Relaxed structures: PbFCl

In PbFCl, every Pb atom was replaced by Mn or Cu. Each began in the structure of PbFCl, and the atoms and the lattice relaxed within its symmetry.

PbFCl (F-43m), unstable to distortion according to a learned potential, relaxed in PBE (Quantum ESPRESSO):
{"group": "F-43m", "cell": {"a": 6.614}, "sites": [["Cl", "4d", 0.25, 0.25, 0.75], ["F", "4c", 0.25, 0.25, 0.25], ["Pb", "4a", 0, 0, 0]]}

MnFCl (F-43m), spin-polarized, not the ground state, unstable to distortion according to a learned potential, relaxed in PBE (Quantum ESPRESSO):
{"group": "F-43m", "cell": {"a": 5.826}, "sites": [["Cl", "4d", 0.25, 0.25, 0.75], ["F", "4c", 0.25, 0.25, 0.25], ["Mn", "4a", 0, 0, 0]]}

CuFCl (F-43m), spin-polarized, unstable to distortion according to a learned potential, relaxed in PBE (Quantum ESPRESSO):
{"group": "F-43m", "cell": {"a": 5.619}, "sites": [["Cl", "4d", 0.25, 0.25, 0.75], ["Cu", "4a", 0, 0, 0], ["F", "4c", 0.25, 0.25, 0.25]]}
